Relaxed structures: LiSbTi2S6

One point defect at a time was put into LiSbTi2S6: Ti vacancy (site 1 of 2); Li-on-Ti antisite (site 2 of 2); S interstitial. The perfect cell has 30 atoms. Its lattice was held, and the atoms relaxed.

A neutral Ti vacancy (site 1 of 2) in LiSbTi2S6 (R3), 30-atom cell, spin-polarized, relaxed in PBE (VASP):
29
Lattice="-6.2808 0 0 3.1404 -5.4393 0 0 0 17.8328" pbc="T T T"
S -1.133 -5.181 1.567
S 1.913 -3.83 1.567
S -0.78 -1.867 1.567
Ti 0 0 2.802
Ti 0 -3.626 3.084
S 1.177 -5.346 4.382
S -2.078 -3.785 4.382
S 0.901 -1.747 4.382
Li -3.14 -1.813 5.576
Sb 0 0 6.213
S -4.27 -3.369 7.52
S -1.228 -2.014 7.52
S -3.923 -0.057 7.52
Ti 0 -3.626 8.83
Ti -3.14 -1.813 9.127
S 0.913 -5.373 10.318
S -1.969 -3.543 10.318
S 1.056 -1.962 10.318
Li 0 0 11.785
Sb 0 -3.626 12.388
S -4.073 -3.7 13.466
S -1.04 -1.677 13.466
S -4.309 -0.062 13.466
Ti -3.14 -1.813 14.727
S -2.223 -3.516 16.244
S -5.074 -1.756 16.244
S -2.124 -0.167 16.244
Li 0 -3.626 17.374
Sb -3.14 -1.813 17.824

A neutral Li-on-Ti antisite (site 2 of 2) in LiSbTi2S6 (R3), 30-atom cell, relaxed in PBE (VASP):
30
Lattice="-6.2808 0 0 3.1404 -5.4393 0 0 0 17.8328" pbc="T T T"
Sb -3.14 -1.813 0.596
S -0.978 -5.194 1.451
S 1.847 -3.689 1.451
S -0.869 -1.995 1.451
Li 0 0 2.652
Ti 0 -3.626 3.27
S 1.042 -5.408 4.365
S -2.064 -3.637 4.365
S 1.022 -1.833 4.365
Li -3.14 -1.813 5.683
Sb 0 0 5.859
S -4.258 -3.394 7.583
S -1.213 -1.991 7.583
S -3.95 -0.055 7.583
Ti 0 -3.626 8.787
Ti -3.14 -1.813 9.019
S 0.896 -5.365 10.371
S -1.954 -3.533 10.371
S 1.058 -1.981 10.371
Li 0 0 11.525
Sb 0 -3.626 12.144
S -3.929 -3.697 13.467
S -1.115 -1.554 13.467
S -4.378 -0.188 13.467
Ti -3.14 -1.813 14.704
Ti 0 0 15.142
S -2.302 -3.537 16.288
S -5.052 -1.677 16.288
S -2.067 -0.225 16.288
Li 0 -3.626 17.533

A neutral S interstitial in LiSbTi2S6 (R3), 30-atom cell, relaxed in PBE (VASP):
31
Lattice="-6.2808 0 0 3.1404 -5.4393 0 0 0 17.8328" pbc="T T T"
Sb -3.084 -1.516 0.177
S 1.791 -4.283 1.159
S -1.175 -5.066 1.559
S -0.614 -1.889 1.657
S -3.759 -3.021 2.599
Ti -3.158 -5.351 2.958
Ti 0.216 -3.694 3.06
S 1.201 -5.405 4.401
S -5.31 -1.632 4.495
S -1.823 -3.818 4.596
Li -3.023 -1.827 5.675
Sb -6.095 -0.01 6.298
S -4.28 -3.27 7.568
S -1.235 -2.018 7.611
S -3.83 -0.041 7.598
Ti 0.058 -3.534 8.818
Ti -3.164 -1.832 9.157
S 0.903 -5.356 10.366
S -2.002 -3.568 10.354
S 1.041 -1.922 10.404
Li 3.08 -5.432 11.548
Sb -0.078 -3.63 12.138
S -3.931 -3.684 13.427
S -4.438 -0.249 13.424
S -1.183 -1.509 13.508
Ti -3.198 -1.869 14.676
Ti -3.088 -5.382 15
S -2.265 -3.536 16.225
S -2.174 -0.033 16.17
S -5.133 -1.666 16.287
Li -0.147 -3.451 17.454
